Relaxed structures: PbSnPF

In PbSnPF, every P atom was replaced by N, As or Sb. Each began in the structure of PbSnPF, and the atoms and the lattice relaxed within its symmetry.

PbSnPF (Amm2), unstable to distortion according to a learned potential, relaxed in rev-vdW-DF2 (VASP):
{"group": "Amm2", "cell": {"a": 3.813, "b": 3.783, "c": 12.884}, "sites": [["F", "2a", 0, 0, 0.3652], ["P", "2b", 0.5, 0, 0.6713], ["Pb", "2a", 0, 0, 0.0978], ["Sn", "2b", 0.5, 0, 0.8658]]}

PbSnAsF (Amm2), held on the lattice of PbSnPF, relaxed in rev-vdW-DF2 (VASP):
{"group": "Amm2", "cell": {"a": 3.814, "b": 3.784, "c": 12.878}, "sites": [["As", "2b", 0.5, 0, 0.6694], ["F", "2a", 0, 0, 0.3703], ["Pb", "2a", 0, 0, 0.0873], ["Sn", "2b", 0.5, 0, 0.873]]}
